Tetragonal V4Si3Sb5 from first principles

The starting structure is that of Zr4Si3Sb5 (P-4m2), with Zr replaced by V.

Method
VASP relaxed the atoms and the lattice in PBE, with PBE PAW potentials (Si, V_pv, Sb), a 520 eV cutoff, Gaussian smearing of 0.1 eV and 7×7×2 k-points along the computed cell's own vectors. The spins are collinear and spin–orbit coupling is left out, so no moment has an orbital part. An atom's moment is the part within a sphere round it, so the atoms' moments needn't add up to the cell's.

Computing times, on virtual CPUs of a shared Intel Xeon server
Method | k-points | Work | Runs | Total CPU time
PBE (VASP) | 7×7×2 | 1 cell of 12 atoms, relaxed | 6 | 3.5 h
A total includes any relaxation, mostly from another method's geometry, and further runs for band edges, spin states, other properties or references, whose cells and meshes can differ.

The PBE formation energy is against the pure elements, each relaxed by the same method, and has no fitted corrections. In a test on known compounds, such values lay typically 0.05 eV per atom from measured enthalpies, and over 0.18 in one case of ten. It doesn't show whether the crystal is stable against other compounds.

Structure
The crystal is tetragonal, P-4m2 (No. 115), with a = 3.676 Å, c = 15.685 Å. These and the sites are of the conventional cell, and the computed one has 12 atoms.

Element | Site | Position | Spin moment in PBE (μB)
Si | 1c | 1/2, 1/2, 1/2 | 0.00
Si | 1a | 0, 0, 0 | 0.00
Si | 1d | 0, 0, 1/2 | 0.00
V | 2g | 1/2, 0, 0.3830 | 0.00
V | 2g | 0, 1/2, 0.1246 | 0.00
Sb | 2g | 1/2, 0, 0.1958 | 0.00
Sb | 2g | 0, 1/2, 0.3160 | 0.00
Sb | 1b | 1/2, 1/2, 0 | 0.00

Results
Net spin moment of the 12-atom cell: PBE gives 0.00 μB
Formation energy: PBE gives −0.129 eV/atom
Volume: PBE gives 17.66 Å³ per atom

In PBE the state given has no atom with a moment of 0.1 μB or more, and no gap or one of under 0.1 eV. Its spins started with sizes of 2.5 μB on V. The crystal was first relaxed from a start with parallel spins, and two other patterns of signs were then tried at that geometry. Both ended with much the same moments as the first. An order that wasn't tried may lie lower. The relaxation kept the symmetry of the atoms and their starting spins. Any distortions of under 0.02 Å were then averaged out.